Tetragonal Au8Ag from first principles

The starting structure is a calculated one from the Alexandria database (agm003268285).

How was it computed?
Our DFT code relaxed the cell in r2SCAN, with our DFT code's soft PAW datasets, plane waves to 500 eV, Gaussian smearing of 0.1 eV. A copy was also relaxed with PBEsol (our DFT code) and the machine-learned potential PET-OMat-S.

Computing times, on virtual CPUs of a shared AMD EPYC server
Method | k-points | One run
r2SCAN (our DFT code) | 9×9×9 | 97 s on 1 CPU
r2SCAN (VASP) | 9×9×9 | not given
PBEsol (our DFT code) | 9×9×9 | 76 s on 1 CPU
MS0 (VASP) | 9×9×9 | not given
r2SCAN+SOC (our DFT code) | 9×9×9 | 82 s on 4 CPUs
HSE06 (our DFT code) | 9×9×9 | 86 s on 16 CPUs
PET-OMat-S | n/a | under 1 s on 1 CPU
One run is the wall time to compute the 9-atom cell from scratch, at fixed geometry with those k-points, plus any analysis of its bands, orbitals and charges, which differs between methods.

The density of states is a broadened average over interpolated bands, and can be 20% or more from the value at the Fermi level itself.

Where are the atoms?
The crystal is tetragonal (I4/mmm). Its primitive cell in fractional coordinates:
a, b, c = 6.506, 6.506, 6.506 Å; α, β, γ = 95.81°, 95.81°, 142.89°
Ag 0 0 0
Au 0.334 0.334 0.6681
Au 0.666 0.666 0.3319
Au 0.334 0.666 0
Au 0.666 0.334 0
Au 0 0.3327 0.3327
Au 0 0.6673 0.6673
Au 0.3327 0 0.3327
Au 0.6673 0 0.6673

What is known of its stability?
At 0 K, PBEsol finds no imaginary vibration at the zone centre.

What does the calculation predict?
Property | Method and value
Formation energy (eV/atom) | r2SCAN gives −0.027, PBEsol gives −0.020, PET-OMat-S gives −0.026
Volume per atom (Å³) | r2SCAN gives 17.50, PBEsol gives 16.95, PET-OMat-S gives 17.93
Bulk modulus (GPa) | PBEsol gives 169, PET-OMat-S gives 128
Density of states at E_F (states/eV per atom) | r2SCAN gives 0.27, PBEsol gives 0.28
Highest phonon at Γ (cm⁻¹) | PBEsol gives 146, PET-OMat-S gives 130

It has no band gap in r2SCAN, and the states at the Fermi level are mainly Au s, Au d and Au p. It has none in HSE06 either.